Relaxed structures: InGaAsSb

The amount of Zn in strained InGaAsSb was varied, by putting it in place of one Ga atom in cells of 32 and 16 atoms. In each cell the atoms and the lattice normal to the strained plane relaxed.

InGaAsSb (Pmm2), under -2.4% of biaxial strain in the (100) plane ({100} on the underlying tetragonal axes), relaxed in PBEsol (GPAW):
{"group": "Pmm2", "cell": {"a": 4.223, "b": 4.367, "c": 5.977}, "sites": [["As", "1b", 0, 0.5, 0.2302], ["Ga", "1a", 0, 0, 0.0187], ["In", "1d", 0.5, 0.5, 0.4858], ["Sb", "1c", 0.5, 0, 0.7653]]}

Zn substituting for Ga in InGaAsSb (Pmm2), under -2.4% of biaxial strain in the (100) plane ({100} on the underlying tetragonal axes), 12.5% Zn, relaxed in PBEsol (GPAW):
{"group": "Fmm2", "cell": {"a": 16.892, "b": 17.399, "c": 11.954}, "sites": [["As", "8c", 0, 0.1243, 0.6164], ["As", "8c", 0, 0.1253, 0.1128], ["As", "16e", 0.2498, 0.1246, 0.1147], ["Ga", "4a", 0, 0, 0.5092], ["Ga", "8b", 0.25, 0.25, 0.0095], ["Ga", "8c", 0, 0.2496, 0.5113], ["Ga", "8d", 0.2493, 0, 0.006], ["In", "16e", 0.1238, 0.126, 0.2413], ["In", "16e", 0.1258, 0.1232, 0.7435], ["Sb", "8d", 0.1215, 0, 0.886], ["Sb", "8d", 0.1245, 0, 0.381], ["Sb", "16e", 0.1248, 0.2495, 0.8829], ["Zn", "4a", 0, 0, 0.0149]]}

Zn substituting for Ga in InGaAsSb (Pmm2), under -2.4% of biaxial strain in the (100) plane ({100} on the underlying tetragonal axes), 25% Zn, relaxed in PBEsol (GPAW):
16
Lattice="8.4461 0 0 4.2231 5.977 -4.3367 -4.2231 5.977 4.3367" pbc="T T T"
As 4.223 7.335 -2.163
As 8.446 7.349 -2.17
In 2.13 8.869 -2.122
In 6.316 8.869 -2.122
Ga 4.223 0.057 0
Zn 0 0.216 0
Sb 2.121 4.545 0
Sb 6.325 4.545 0
Ga 0 6.063 0
Ga 4.223 6.102 0
Sb 2.036 10.606 0
Sb 6.41 10.606 0
In 2.13 8.869 2.122
In 6.316 8.869 2.122
As 0 7.349 2.17
As 4.223 7.335 2.163
